SrNiPdGaSi (Pma2)

SrNiPdGaSi was built from SrPd2GaSi (P4/nmm) by making a 2 + 2 superlattice of Pd and Ni (110) planes (on the ordered crystal's own axes).

Method
r2SCAN: meta-GGA DFT (our DFT code), gave the structure
HSE06: hybrid DFT (our DFT code), relaxed for itself
PBEsol: plane-wave DFT (our DFT code), relaxed for itself

Computing times, on virtual CPUs of a shared AMD EPYC server
Method | k-points | One run
r2SCAN (our DFT code) | 6×6×4 | 3.4 min on 2 CPUs
r2SCAN (VASP) | 6×6×4 | not given
PBEsol (our DFT code) | 6×6×4 | 1.9 min on 2 CPUs
MS-B86bl (VASP) | 6×6×4 | not given
r2SCAN (our DFT code, second run) | 6×6×4 | 2.7 min on 2 CPUs
HSE06 (our DFT code) | 6×6×4 | 2.3 min on 16 CPUs
One run is the wall time to compute the 20-atom cell from scratch, at fixed geometry with those k-points, plus any analysis of its bands, orbitals and charges, which differs between methods.

The properties listed below are for a state with no moment on Ni. HSE06 tends to make a metal's bands too wide and its moments too large, so a GGA is often nearer to measurement. The density of states is a broadened average over interpolated bands, and can be 20% or more from the value at the Fermi level itself.

Structure
The crystal is orthorhombic (Pma2). Its primitive cell in POSCAR format:
SrNiPdGaSi
1.0
0 5.9765 0
0 0 6.0402
9.9399 0 0
Si Ga Sr Ni Pd
4 4 4 4 4
Direct
0.75 0.2283 0.1187
0.25 0.7731 0.111
0.25 0.2283 0.8813
0.75 0.7731 0.889
0 0.0238 0.5
0.5 0.475 0.5
0.5 0.0238 0.5
0 0.475 0.5
0.75 0.2535 0.7589
0.25 0.7459 0.7486
0.25 0.2535 0.2411
0.75 0.7459 0.2514
0 0.0014 0
0.5 0.0014 0
0.75 0.2476 0.3555
0.25 0.2476 0.6445
0.5 0.5013 0
0 0.5013 0
0.25 0.7501 0.3649
0.75 0.7501 0.6351

Properties
Formation energy (eV/atom): r2SCAN gives −0.628, HSE06 gives −0.639, PBEsol gives −0.643
Volume per atom (Å³): r2SCAN gives 17.94, HSE06 gives 18.05, PBEsol gives 17.54
Density of states within 0.4 eV of E_F (states/eV per atom): r2SCAN gives 0.58, HSE06 gives 0.45, PBEsol gives 0.61

It has no band gap in r2SCAN. It has none in HSE06 either.

Stability
At 0 K, the machine-learned potential SevenNet-0 finds no imaginary vibration in a supercell of 80 atoms.